Relaxed structures: Ru

Films of Ru with (001) faces were cut to different thicknesses. Each has the bulk's composition, and bare surfaces. The in-plane lattice was held at the bulk's, and all atoms relaxed.

The (001) surface of Ru (Fm-3m), 3.7 Å film, relaxed in LDA (GPAW):
2
Lattice="2.6434 0 0 0 2.6434 0 0 0 14.8731" pbc="T T F"
Ru 1.322 1.322 6.629
Ru 0 0 8.244

The (001) surface of Ru (Fm-3m), 5.6 Å film, relaxed in LDA (GPAW):
3
Lattice="2.6434 0 0 0 2.6434 0 0 0 16.7462" pbc="T T F"
Ru 1.322 1.322 6.574
Ru 0 0 8.373
Ru 1.322 1.322 10.172

The (001) surface of Ru (Fm-3m), 7.5 Å film, relaxed in LDA (GPAW):
4
Lattice="2.6434 0 0 0 2.6434 0 0 0 18.6193" pbc="T T F"
Ru 1.322 1.322 6.604
Ru 0 0 8.321
Ru 1.322 1.322 10.299
Ru 0 0 12.016

The (001) surface of Ru (Fm-3m), 9.4 Å film, relaxed in LDA (GPAW):
5
Lattice="2.6434 0 0 0 2.6434 0 0 0 20.4924" pbc="T T F"
Ru 1.322 1.322 6.589
Ru 0 0 8.353
Ru 1.322 1.322 10.246
Ru 0 0 12.139
Ru 1.322 1.322 13.903
